Relaxed structures: Ta3Nb2C5

The amount of B in Ta3Nb2C5 was varied, by putting it in place of one C atom (next to 4 Nb and 2 Ta) in cells of 20 and 10 atoms. In each cell the atoms and the lattice relaxed.

Ta3Nb2C5 (I4/mmm), relaxed in r2SCAN (VASP):
{"group": "I4/mmm", "cell": {"a": 3.172, "c": 22.402}, "sites": [["C", "2a", 0, 0, 0], ["C", "4e", 0, 0, 0.2009], ["C", "4e", 0, 0, 0.4], ["Nb", "4e", 0, 0, 0.1002], ["Ta", "2b", 0, 0, 0.5], ["Ta", "4e", 0, 0, 0.3006]]}

Ta3Nb2C5 (I4/mmm), relaxed in WC (SIESTA):
{"group": "I4/mmm", "cell": {"a": 3.151, "c": 22.275}, "sites": [["C", "2a", 0, 0, 0], ["C", "4e", 0, 0, 0.2006], ["C", "4e", 0, 0, 0.4001], ["Nb", "4e", 0, 0, 0.1001], ["Ta", "2b", 0, 0, 0.5], ["Ta", "4e", 0, 0, 0.3007]]}

B substituting for C (next to 4 Nb and 2 Ta) in Ta3Nb2C5 (I4/mmm), 10% B, relaxed in PBE (VASP):
20
Lattice="-3.1759 3.1759 0 -3.1762 -3.1762 0 1.5881 1.5881 11.23" pbc="T T T"
C -1.588 -1.588 2.244
Nb -3.176 0 2.245
Nb 0 0 2.244
B -1.588 1.588 2.245
Ta -1.588 -1.588 4.483
C -3.176 0 4.511
C 0 0 4.509
Ta -1.588 1.588 4.534
C -1.588 -1.588 6.724
C -1.588 1.588 6.742
Ta -3.176 0 6.755
Ta 0 0 6.758
Nb -1.588 -1.588 8.98
C -3.176 0 8.97
C 0 0 8.988
Nb -1.588 1.588 8.982
C -1.588 -1.588 11.224
Ta -3.176 0 11.174
Ta 0 0 11.225
C -1.588 1.588 11.223

B substituting for C (next to 4 Nb and 2 Ta) in Ta3Nb2C5 (I4/mmm), 10% B, relaxed in WC (SIESTA):
20
Lattice="-3.1587 3.1587 0 -3.1585 -3.1585 0 1.5793 1.5793 11.1682" pbc="T T T"
C -1.579 -1.579 2.231
Nb -3.159 0 2.234
Nb 0 0 2.234
B -1.579 1.579 2.233
Ta -1.579 -1.579 4.458
C -3.159 0 4.488
C 0 0 4.487
Ta -1.579 1.579 4.507
C -1.579 -1.579 6.684
Ta -3.159 0 6.715
Ta 0 0 6.719
C -1.579 1.579 6.702
Nb -1.579 -1.579 8.93
C -3.159 0 8.921
C 0 0 8.938
Nb -1.579 1.579 8.933
Ta -3.159 0 11.115
C -1.579 -1.579 11.163
Ta 0 0 11.164
C -1.579 1.579 11.162

B substituting for C (next to 4 Nb and 2 Ta) in Ta3Nb2C5 (I4/mmm), 20% B, relaxed in PBE (VASP):
10
Lattice="0 -3.1831 0 -3.1831 0 0 1.5916 -1.5916 -11.2704" pbc="T T T"
B 0 -3.183 -9.018
Nb -1.592 -1.592 -9.017
Ta 0 -3.183 -6.736
C -1.592 -1.592 -6.736
C 0 -3.183 -4.504
Ta -1.592 -1.592 -4.493
Nb 0 -3.183 -2.255
C -1.592 -1.592 -2.265
C 0 -3.183 -0.016
Ta -1.592 -1.592 -0.041

B substituting for C (next to 4 Nb and 2 Ta) in Ta3Nb2C5 (I4/mmm), 20% B, relaxed in r2SCAN (VASP):
10
Lattice="0 -3.183 0 -3.183 0 0 1.5915 -1.5915 -11.2858" pbc="T T T"
B 0 -3.183 -9.029
Nb -1.591 -1.591 -9.026
Ta 0 -3.183 -6.745
C -1.591 -1.591 -6.733
C 0 -3.183 -4.522
Ta -1.591 -1.591 -4.503
Nb 0 -3.183 -2.262
C -1.591 -1.591 -2.27
C 0 -3.183 -0.017
Ta -1.591 -1.591 -0.037

B substituting for C (next to 4 Nb and 2 Ta) in Ta3Nb2C5 (I4/mmm), 20% B, relaxed in WC (SIESTA):
10
Lattice="0 -3.1653 0 -3.1653 0 0 1.5826 -1.5826 -11.2074" pbc="T T T"
B 0 -3.165 -8.967
Nb -1.583 -1.583 -8.965
Ta 0 -3.165 -6.695
C -1.583 -1.583 -6.697
C 0 -3.165 -4.484
Ta -1.583 -1.583 -4.471
C -1.583 -1.583 -2.252
Nb 0 -3.165 -2.242
C 0 -3.165 -0.013
Ta -1.583 -1.583 -0.042
